Relaxed structures: Mg3Y4Fe2

In Mg3Y4Fe2, every Mg atom was replaced by Cd or In. Each began in the structure of Mg3Y4Fe2, and the atoms and the lattice relaxed within its symmetry.

Mg3Y4Fe2 (P2/m), spin-polarized, relaxed in PBEsol (our DFT code):
{"group": "P2/m", "cell": {"a": 7.405, "b": 3.734, "c": 8.106, "beta": 110.11}, "sites": [["Fe", "2n", 0.3627, 0.5, 0.9009], ["Mg", "1b", 0, 0.5, 0], ["Mg", "2n", 0.2892, 0.5, 0.5039], ["Y", "2m", 0.0978, 0, 0.7289], ["Y", "2m", 0.3923, 0, 0.1832]]}

Mg3Y4Fe2 (P2/m), spin-polarized, relaxed in MS-B86bl (VASP):
{"group": "P2/m", "cell": {"a": 7.59, "b": 3.753, "c": 8.373, "beta": 109.78}, "sites": [["Fe", "2n", 0.3633, 0.5, 0.9041], ["Mg", "1b", 0, 0.5, 0], ["Mg", "2n", 0.2895, 0.5, 0.5026], ["Y", "2m", 0.0941, 0, 0.7268], ["Y", "2m", 0.3909, 0, 0.1829]]}

Mg3Y4Fe2 (P2/m), spin-polarized, relaxed in HSE06 (our DFT code) (doubtful: it relaxed to a cell whose proportions differ from the given one's by over 8%):
{"group": "P2/m", "cell": {"a": 7.619, "b": 3.55, "c": 8.818, "beta": 105.92}, "sites": [["Fe", "2n", 0.3426, 0.5, 0.9115], ["Mg", "1b", 0, 0.5, 0], ["Mg", "2n", 0.2963, 0.5, 0.5085], ["Y", "2m", 0.07, 0, 0.7116], ["Y", "2m", 0.3965, 0, 0.1959]]}

Cd3Y4Fe2 (P2/m), spin-polarized, relaxed in PBEsol (our DFT code):
{"group": "P2/m", "cell": {"a": 7.296, "b": 3.6, "c": 7.983, "beta": 108.55}, "sites": [["Cd", "1b", 0, 0.5, 0], ["Cd", "2n", 0.2983, 0.5, 0.5106], ["Fe", "2n", 0.3595, 0.5, 0.9052], ["Y", "2m", 0.0893, 0, 0.7217], ["Y", "2m", 0.389, 0, 0.1948]]}

Cd3Y4Fe2 (P2/m), spin-polarized, relaxed in HSE06 (our DFT code) (doubtful: it relaxed to a cell whose proportions differ from the given one's by over 8%):
{"group": "P2/m", "cell": {"a": 7.555, "b": 3.545, "c": 8.467, "beta": 106.0}, "sites": [["Cd", "1b", 0, 0.5, 0], ["Cd", "2n", 0.3003, 0.5, 0.5148], ["Fe", "2n", 0.3454, 0.5, 0.9106], ["Y", "2m", 0.0715, 0, 0.7111], ["Y", "2m", 0.3936, 0, 0.2065]]}

In3Y4Fe2 (P2/m), spin-polarized, relaxed in PBEsol (our DFT code):
{"group": "P2/m", "cell": {"a": 7.257, "b": 3.645, "c": 8.058, "beta": 108.44}, "sites": [["Fe", "2n", 0.3574, 0.5, 0.9038], ["In", "1b", 0, 0.5, 0], ["In", "2n", 0.2971, 0.5, 0.514], ["Y", "2m", 0.0828, 0, 0.7194], ["Y", "2m", 0.3886, 0, 0.1903]]}

In3Y4Fe2 (P2/m), spin-polarized, relaxed in MS-B86bl (VASP):
{"group": "P2/m", "cell": {"a": 7.38, "b": 3.678, "c": 8.243, "beta": 107.66}, "sites": [["Fe", "2n", 0.3577, 0.5, 0.9047], ["In", "1b", 0, 0.5, 0], ["In", "2n", 0.3, 0.5, 0.5173], ["Y", "2m", 0.0807, 0, 0.7184], ["Y", "2m", 0.3861, 0, 0.1903]]}

In3Y4Fe2 (P2/m), spin-polarized, relaxed in HSE06 (our DFT code) (doubtful):
{"group": "P2/m", "cell": {"a": 7.494, "b": 3.581, "c": 8.439, "beta": 105.65}, "sites": [["Fe", "2n", 0.3505, 0.5, 0.8968], ["In", "1b", 0, 0.5, 0], ["In", "2n", 0.3046, 0.5, 0.5245], ["Y", "2m", 0.0637, 0, 0.7095], ["Y", "2m", 0.3804, 0, 0.1963]]}

Cd3Y4Fe2 (P2/m), held on the lattice of Mg3Y4Fe2, spin-polarized, relaxed in r2SCAN (our DFT code):
{"group": "P2/m", "cell": {"a": 7.564, "b": 3.778, "c": 8.273, "beta": 109.56}, "sites": [["Cd", "1b", 0, 0.5, 0], ["Cd", "2n", 0.2963, 0.5, 0.5124], ["Fe", "2n", 0.3576, 0.5, 0.9049], ["Y", "2m", 0.0859, 0, 0.7243], ["Y", "2m", 0.3921, 0, 0.193]]}

Cd3Y4Fe2 (P2/m), held on the lattice of Mg3Y4Fe2, spin-polarized, relaxed in PBEsol (our DFT code):
{"group": "P2/m", "cell": {"a": 7.406, "b": 3.734, "c": 8.106, "beta": 110.11}, "sites": [["Cd", "1b", 0, 0.5, 0], ["Cd", "2n", 0.2949, 0.5, 0.5106], ["Fe", "2n", 0.3603, 0.5, 0.9043], ["Y", "2m", 0.0902, 0, 0.7264], ["Y", "2m", 0.3922, 0, 0.1914]]}

Cd3Y4Fe2 (P2/m), held on the lattice of Mg3Y4Fe2, spin-polarized, relaxed in HSE06 (our DFT code):
{"group": "P2/m", "cell": {"a": 7.556, "b": 3.667, "c": 8.66, "beta": 105.71}, "sites": [["Cd", "1b", 0, 0.5, 0], ["Cd", "2n", 0.2966, 0.5, 0.5123], ["Fe", "2n", 0.3441, 0.5, 0.9157], ["Y", "2m", 0.0756, 0, 0.714], ["Y", "2m", 0.4003, 0, 0.207]]}
